Relaxed structures: In3GaSe3S

Hydrostatic pressure was applied to In3GaSe3S. The atoms and the lattice relaxed at each pressure.

In3GaSe3S (Cm), relaxed in PBEsol+D3(BJ) (SIESTA):
{"group": "Cm", "cell": {"a": 16.142, "b": 3.895, "c": 6.752, "beta": 97.56}, "sites": [["Ga", "2a", 0.4976, 0, 0.5075], ["In", "2a", 0.002, 0, 0.9956], ["In", "2a", 0.1614, 0.5, 0.5607], ["In", "2a", 0.1734, 0, 0.0486], ["S", "2a", 0.2461, 0.5, 0.9066], ["Se", "2a", 0.2475, 0, 0.419], ["Se", "2a", 0.4179, 0, 0.7963], ["Se", "2a", 0.4271, 0.5, 0.3234]]}

In3GaSe3S (Cm), at 2 GPa, relaxed in r2SCAN+D3(BJ) (our DFT code):
{"group": "Cm", "cell": {"a": 16.155, "b": 3.864, "c": 6.703, "beta": 97.55}, "sites": [["Ga", "2a", 0.0025, 0.5, 0.4929], ["In", "2a", 0.3267, 0.5, 0.9499], ["In", "2a", 0.3395, 0, 0.441], ["In", "2a", 0.4974, 0.5, 0.0037], ["S", "2a", 0.2563, 0, 0.0944], ["Se", "2a", 0.0708, 0, 0.6759], ["Se", "2a", 0.0793, 0.5, 0.2035], ["Se", "2a", 0.2544, 0.5, 0.5809]]}

In3GaSe3S (Cm), at 2 GPa, relaxed in rVV10 (our DFT code):
{"group": "Cm", "cell": {"a": 16.129, "b": 3.945, "c": 6.841, "beta": 97.69}, "sites": [["Ga", "2a", 0.4963, 0, 0.5065], ["In", "2a", 0.0009, 0, 0.9965], ["In", "2a", 0.1624, 0.5, 0.5592], ["In", "2a", 0.1747, 0, 0.0502], ["S", "2a", 0.2463, 0.5, 0.9067], ["Se", "2a", 0.2488, 0, 0.4192], ["Se", "2a", 0.4177, 0, 0.796], ["Se", "2a", 0.4259, 0.5, 0.3233]]}

In3GaSe3S (Cm), at 2 GPa, relaxed in HSE06+D3(BJ) (our DFT code):
{"group": "Cm", "cell": {"a": 15.854, "b": 3.829, "c": 6.645, "beta": 97.66}, "sites": [["Ga", "2a", 0.4963, 0, 0.5063], ["In", "2a", 0.0016, 0, 0.9958], ["In", "2a", 0.1617, 0.5, 0.5598], ["In", "2a", 0.1745, 0, 0.0505], ["S", "2a", 0.2462, 0.5, 0.9068], ["Se", "2a", 0.2481, 0, 0.4201], ["Se", "2a", 0.4181, 0, 0.7961], ["Se", "2a", 0.4265, 0.5, 0.3223]]}

In3GaSe3S (Cm), at 2 GPa, relaxed in PBEsol+D3(BJ) (SIESTA):
{"group": "Cm", "cell": {"a": 15.799, "b": 3.844, "c": 6.663, "beta": 97.71}, "sites": [["Ga", "2a", 0.4958, 0, 0.5069], ["In", "2a", 0.0018, 0, 0.995], ["In", "2a", 0.1616, 0.5, 0.5619], ["In", "2a", 0.1752, 0, 0.0484], ["S", "2a", 0.2504, 0.5, 0.9079], ["Se", "2a", 0.2502, 0, 0.4208], ["Se", "2a", 0.4146, 0, 0.7963], ["Se", "2a", 0.4236, 0.5, 0.3205]]}

In3GaSe3S (Cm), at 4 GPa, relaxed in r2SCAN+D3(BJ) (our DFT code):
{"group": "Cm", "cell": {"a": 15.848, "b": 3.821, "c": 6.629, "beta": 97.66}, "sites": [["Ga", "2a", 0.0041, 0.5, 0.4937], ["In", "2a", 0.3252, 0.5, 0.9497], ["In", "2a", 0.3393, 0, 0.4403], ["In", "2a", 0.4976, 0.5, 0.0042], ["S", "2a", 0.2528, 0, 0.0936], ["Se", "2a", 0.0738, 0, 0.6782], ["Se", "2a", 0.0821, 0.5, 0.2037], ["Se", "2a", 0.2519, 0.5, 0.5791]]}

In3GaSe3S (Cm), at 4 GPa, relaxed in rVV10 (our DFT code):
{"group": "Cm", "cell": {"a": 15.869, "b": 3.895, "c": 6.754, "beta": 97.79}, "sites": [["Ga", "2a", 0.495, 0, 0.5059], ["In", "2a", 0.0012, 0, 0.9961], ["In", "2a", 0.1621, 0.5, 0.5599], ["In", "2a", 0.1759, 0, 0.0504], ["S", "2a", 0.2494, 0.5, 0.9075], ["Se", "2a", 0.2508, 0, 0.4211], ["Se", "2a", 0.4154, 0, 0.796], ["Se", "2a", 0.4233, 0.5, 0.3209]]}

In3GaSe3S (Cm), at 4 GPa, relaxed in HSE06+D3(BJ) (our DFT code):
{"group": "Cm", "cell": {"a": 15.601, "b": 3.787, "c": 6.572, "beta": 97.77}, "sites": [["Ga", "2a", 0.005, 0.5, 0.4941], ["In", "2a", 0.3243, 0.5, 0.9494], ["In", "2a", 0.3384, 0, 0.4398], ["In", "2a", 0.4984, 0.5, 0.0043], ["S", "2a", 0.2507, 0, 0.0926], ["Se", "2a", 0.0761, 0, 0.6798], ["Se", "2a", 0.0843, 0.5, 0.2038], ["Se", "2a", 0.2497, 0.5, 0.5784]]}

In3GaSe3S (Cm), at 4 GPa, relaxed in PBEsol+D3(BJ) (SIESTA):
{"group": "Cm", "cell": {"a": 15.594, "b": 3.799, "c": 6.582, "beta": 97.79}, "sites": [["Ga", "2a", 0.4945, 0, 0.5065], ["In", "2a", 0.0023, 0, 0.9955], ["In", "2a", 0.1612, 0.5, 0.5621], ["In", "2a", 0.1763, 0, 0.048], ["S", "2a", 0.2532, 0.5, 0.908], ["Se", "2a", 0.2519, 0, 0.4223], ["Se", "2a", 0.4127, 0, 0.7971], ["Se", "2a", 0.421, 0.5, 0.3184]]}

In3GaSe3S (Cm), at 6 GPa, relaxed in r2SCAN+D3(BJ) (our DFT code):
{"group": "Cm", "cell": {"a": 15.643, "b": 3.783, "c": 6.562, "beta": 97.75}, "sites": [["Ga", "2a", 0.0052, 0.5, 0.4942], ["In", "2a", 0.3242, 0.5, 0.9496], ["In", "2a", 0.3395, 0, 0.44], ["In", "2a", 0.4975, 0.5, 0.0041], ["S", "2a", 0.2504, 0, 0.0932], ["Se", "2a", 0.0761, 0, 0.68], ["Se", "2a", 0.0839, 0.5, 0.2035], ["Se", "2a", 0.2502, 0.5, 0.5777]]}

In3GaSe3S (Cm), at 6 GPa, relaxed in rVV10 (our DFT code):
{"group": "Cm", "cell": {"a": 15.685, "b": 3.851, "c": 6.676, "beta": 97.85}, "sites": [["Ga", "2a", 0.494, 0, 0.5054], ["In", "2a", 0.0017, 0, 0.9961], ["In", "2a", 0.1616, 0.5, 0.5601], ["In", "2a", 0.1768, 0, 0.0505], ["S", "2a", 0.2516, 0.5, 0.9077], ["Se", "2a", 0.2522, 0, 0.4226], ["Se", "2a", 0.4138, 0, 0.7964], ["Se", "2a", 0.4213, 0.5, 0.3189]]}

In3GaSe3S (Cm), at 6 GPa, relaxed in HSE06+D3(BJ) (our DFT code):
{"group": "Cm", "cell": {"a": 15.425, "b": 3.749, "c": 6.506, "beta": 97.82}, "sites": [["Ga", "2a", 0.4939, 0, 0.5054], ["In", "2a", 0.002, 0, 0.9959], ["In", "2a", 0.1612, 0.5, 0.5603], ["In", "2a", 0.1767, 0, 0.0506], ["S", "2a", 0.2516, 0.5, 0.9073], ["Se", "2a", 0.2518, 0, 0.4231], ["Se", "2a", 0.4142, 0, 0.7967], ["Se", "2a", 0.4217, 0.5, 0.3183]]}

In3GaSe3S (Cm), at 6 GPa, relaxed in PBEsol+D3(BJ) (SIESTA):
{"group": "Cm", "cell": {"a": 15.45, "b": 3.758, "c": 6.509, "beta": 97.82}, "sites": [["Ga", "2a", 0.4935, 0, 0.5061], ["In", "2a", 0.0031, 0, 0.9956], ["In", "2a", 0.1605, 0.5, 0.5625], ["In", "2a", 0.1772, 0, 0.0476], ["S", "2a", 0.2553, 0.5, 0.9078], ["Se", "2a", 0.253, 0, 0.4237], ["Se", "2a", 0.4114, 0, 0.798], ["Se", "2a", 0.4191, 0.5, 0.3163]]}
